Relaxed structures: NbW2S6

Sheets with different numbers of (001) layers were taken from layered NbW2S6, stacked as in the bulk. Indices refer to the conventional cell of the ordered crystal (Cm). On the hexagonal axes of the simpler crystal in which Nb and W aren't told apart, (001) is of the type {0001}. Each sheet stands free in vacuum, and its atoms and in-plane lattice relaxed.

NbW2S6 (Cm), relaxed in PBE+D3(BJ) (GPAW):
{"group": "Cm", "cell": {"a": 5.561, "b": 9.632, "c": 6.174, "beta": 107.41}, "sites": [["Nb", "2a", 0.4993, 0.5, 0.9979], ["S", "2a", 0.0715, 0.5, 0.7333], ["S", "2a", 0.2479, 0.5, 0.2625], ["S", "4b", 0.0814, 0.1699, 0.7333], ["S", "4b", 0.2568, 0.1696, 0.2625], ["W", "4b", 0.4994, 0.1667, 0.9983]]}

A sheet of NbW2S6 (Cm), 1 layer, relaxed in PBE+D3(BJ) (GPAW):
9
Lattice="5.5804 -0.0002 0 -2.7903 4.8327 0 0 0 16.1173" pbc="T T F"
S 3.705 0.039 6.499
S 0.915 1.585 6.499
S -1.819 3.229 6.499
W 1.864 0.007 8.059
W -0.926 1.618 8.059
Nb 1.864 3.228 8.059
S 3.705 0.039 9.619
S 0.915 1.585 9.619
S -1.819 3.229 9.619

A sheet of NbW2S6 (Cm), 2 layers, relaxed in PBE+D3(BJ) (GPAW):
18
Lattice="5.5683 0 0 -2.7841 4.8223 0 0 0 22.0141" pbc="T T F"
S 3.696 0.039 6.487
S 0.911 1.578 6.487
S -1.814 3.22 6.487
W 1.859 0.005 8.058
W -0.925 1.613 8.058
Nb 1.859 3.22 8.052
S 3.699 0.034 9.609
S 0.915 1.584 9.608
S -1.82 3.22 9.609
S 2.828 1.623 12.406
S -0.009 3.26 12.406
S 2.775 4.807 12.406
W 3.721 0.015 13.959
Nb 0.937 1.622 13.962
W -1.847 3.23 13.959
S 2.831 1.622 15.528
S -0.01 3.263 15.528
S 2.774 4.804 15.528
